Relaxed structures: MgHgSe2

In MgHgSe2, every Hg atom was replaced by Zn or Cd. Each began in the structure of MgHgSe2, and the atoms and the lattice relaxed within its symmetry.

MgHgSe2 (P21/m), relaxed in r2SCAN:
{"group": "P2_1/m", "cell": {"a": 4.046, "b": 6.862, "c": 7.128, "beta": 91.37}, "sites": [["Hg", "2e", 0.3954, 0.25, 0.4753], ["Mg", "2a", 0, 0, 0], ["Se", "2e", 0.0622, 0.75, 0.2893], ["Se", "2e", 0.496, 0.75, 0.8714]]}

MgHgSe2 (P21/m), relaxed in PBEsol:
{"group": "P2_1/m", "cell": {"a": 4.03, "b": 6.826, "c": 7.054, "beta": 91.28}, "sites": [["Hg", "2e", 0.3948, 0.25, 0.4747], ["Mg", "2a", 0, 0, 0], ["Se", "2e", 0.0688, 0.75, 0.2913], ["Se", "2e", 0.4964, 0.75, 0.8745]]}

MgZnSe2 (Pmma), relaxed in PBEsol:
{"group": "Pmma", "cell": {"a": 6.796, "b": 3.889, "c": 6.729}, "sites": [["Mg", "2a", 0, 0, 0], ["Se", "2e", 0.25, 0, 0.6863], ["Se", "2f", 0.25, 0.5, 0.1399], ["Zn", "2f", 0.25, 0.5, 0.4876]]}

MgCdSe2 (P21/m), relaxed in r2SCAN:
{"group": "P2_1/m", "cell": {"a": 4.033, "b": 6.845, "c": 7.153, "beta": 90.21}, "sites": [["Cd", "2e", 0.4928, 0.75, 0.4811], ["Mg", "2a", 0, 0, 0], ["Se", "2e", 0.0049, 0.25, 0.2962], ["Se", "2e", 0.4998, 0.75, 0.1273]]}

MgCdSe2 (P21/m), relaxed in PBEsol:
{"group": "P2_1/m", "cell": {"a": 4.015, "b": 6.804, "c": 7.088, "beta": 90.08}, "sites": [["Cd", "2e", 0.4968, 0.75, 0.4803], ["Mg", "2a", 0, 0, 0], ["Se", "2e", 0.0023, 0.25, 0.2969], ["Se", "2e", 0.5, 0.75, 0.1251]]}
